Relaxed structures: CaSO4

In CaSO4, every O atom was replaced by Se or Te. Each began in the structure of CaSO4, and the atoms and the lattice relaxed within its symmetry.

CaSSe4 (Cmcm), unstable to distortion according to a learned potential, relaxed in PBEsol (VASP):
{"group": "Cmcm", "cell": {"a": 8.655, "b": 8.189, "c": 9.602}, "sites": [["Ca", "4c", 0, 0.3523, 0.75], ["S", "4c", 0, 0.068, 0.25], ["Se", "8f", 0, 0.3719, 0.0576], ["Se", "8g", 0.218, 0.0729, 0.75]]}

CaSTe4 (Cmcm), unstable to distortion according to a learned potential, relaxed in PBEsol (VASP):
{"group": "Cmcm", "cell": {"a": 9.615, "b": 8.395, "c": 10.098}, "sites": [["Ca", "4c", 0, 0.3414, 0.75], ["S", "4c", 0, 0.0523, 0.25], ["Te", "8f", 0, 0.3489, 0.0641], ["Te", "8g", 0.2326, 0.082, 0.75]]}
